Relaxed structures: InGa2Al3As6

One point defect at a time was put into InGa2Al3As6: As vacancy (site 3 of 6); As vacancy (site 5 of 6); Cu interstitial. The perfect cell has 24 atoms. Its lattice was held, and the atoms relaxed.

InGa2Al3As6 (Pm), relaxed in PBEsol (GPAW):
{"group": "Pm", "cell": {"a": 7.046, "b": 4.065, "c": 9.959, "beta": 90.05}, "sites": [["Al", "1a", 0.5024, 0, 0.9994], ["Al", "1a", 0.8309, 0, 0.3332], ["Al", "1b", 0.3367, 0.5, 0.3269], ["As", "1a", 0.1661, 0, 0.9297], ["As", "1a", 0.5023, 0, 0.2462], ["As", "1a", 0.8205, 0, 0.5798], ["As", "1b", 0.347, 0.5, 0.5729], ["As", "1b", 0.6659, 0.5, 0.9159], ["As", "1b", 0.9987, 0.5, 0.2552], ["Ga", "1b", 0.6671, 0.5, 0.6668], ["Ga", "1b", 0.9963, 0.5, 0.0062], ["In", "1a", 0.1662, 0, 0.6679]]}

A neutral As vacancy (site 3 of 6) in InGa2Al3As6 (Pm), 24-atom cell, spin-polarized, relaxed in PBEsol (GPAW):
23
Lattice="0 -8.1308 0 7.0461 -4.0654 0.0032 0.0045 4.0654 9.9585" pbc="T T T"
Al 3.51 -2.033 0.01
Ga 7.037 -8.11 0.06
Ga 7.037 -4.086 0.06
As 3.386 -6.098 2.517
As 3.47 -2.033 2.469
As 6.973 -8.117 2.567
As 6.973 -4.079 2.567
Al 4.593 -8.112 3.317
Al 4.593 -4.084 3.317
Al 1.152 -2.033 3.309
Al 1.041 -6.098 3.424
As 4.66 -8.28 5.762
As 4.66 -3.916 5.762
As 1.16 -2.033 5.77
In 6.585 -2.033 6.303
In 5.738 -6.098 6.639
Ga 2.392 -3.951 6.675
Ga 2.392 -0.114 6.675
As 5.937 -2.033 9.063
As 2.347 -4.06 9.155
As 2.347 -0.005 9.155
As 5.872 -6.098 9.258
Al 3.565 -2.033 9.935

A neutral As vacancy (site 5 of 6) in InGa2Al3As6 (Pm), 24-atom cell, spin-polarized, relaxed in PBEsol (GPAW):
23
Lattice="0 -8.1308 0 7.0461 -4.0654 0.0032 0.0045 4.0654 9.9585" pbc="T T T"
Al 3.562 -10.117 0.041
Al 3.562 -6.145 0.041
Ga 7.043 -4.065 0.049
As 3.615 -6.155 2.544
As 0.095 -4.065 2.525
As 3.615 -1.976 2.544
As 0.03 0 2.533
Al 1.263 -6.124 3.315
Al 4.704 -4.065 3.324
Al 1.263 -2.007 3.315
Al 4.858 -8.131 3.48
As 1.229 -6.055 5.789
As 4.724 -4.065 5.771
As 1.229 -2.076 5.789
In 5.665 -6.491 6.396
In 5.665 -1.64 6.396
Ga 2.441 -4.065 6.642
Ga 2.015 0 6.816
As 5.863 -6.145 9.098
As 2.357 -4.065 9.141
As 5.863 -1.986 9.098
As 2.367 0 9.257
Ga 6.986 -4.065 9.925

A neutral Cu interstitial in InGa2Al3As6 (Pm), 24-atom cell, relaxed in PBEsol (GPAW):
25
Lattice="0 -8.1308 0 7.0461 -4.0654 0.0032 0.0045 4.0654 9.9585" pbc="T T T"
Al 3.516 -6.017 0.032
Ga 0.05 -8.072 0.123
Ga 0.05 -3.961 0.123
As 3.524 -1.951 2.377
As 3.495 -6.017 2.489
As 0.024 -3.982 2.598
As 0.024 0.079 2.598
Al 4.691 -8.031 3.275
Al 4.691 -4.002 3.275
Al 1.219 -1.951 3.328
Al 1.19 -6.017 3.358
Cu 3.805 -1.951 4.814
As 4.655 -7.96 5.756
As 1.255 -6.017 5.801
As 4.655 -4.073 5.756
As 1.419 -1.951 5.775
Ga 2.385 -4.037 6.695
In 5.892 -1.951 6.727
Ga 2.385 0.134 6.695
In 6.074 -6.017 6.775
As 2.371 -3.978 9.164
As 2.371 0.075 9.164
As 5.882 -1.951 9.322
As 5.936 -6.017 9.36
Al 3.549 -6.017 9.865
